Relaxed structures: LaScO3

In LaScO3, every Sc atom was replaced by Al, Ti or Lu. Each began in the structure of LaScO3, and the atoms and the lattice relaxed within its symmetry.

LaTiO3 (P3m1), spin-polarized, unstable to distortion according to a learned potential, relaxed in r2SCAN (VASP):
{"group": "P3m1", "cell": {"a": 3.643, "c": 5.759}, "sites": [["La", "1c", "2/3", "1/3", 0.2107], ["O", "1a", 0, 0, 0.3852], ["O", "1b", "1/3", "2/3", 0.9868], ["O", "1c", "2/3", "1/3", 0.6903], ["Ti", "1a", 0, 0, 0.727]]}

LaTiO3 (P3m1), held on the lattice of LaScO3, spin-polarized, relaxed in r2SCAN (VASP):
{"group": "P3m1", "cell": {"a": 3.697, "c": 5.867}, "sites": [["La", "1c", "2/3", "1/3", 0.2092], ["O", "1a", 0, 0, 0.3849], ["O", "1b", "1/3", "2/3", 0.9952], ["O", "1c", "2/3", "1/3", 0.6903], ["Ti", "1a", 0, 0, 0.7204]]}
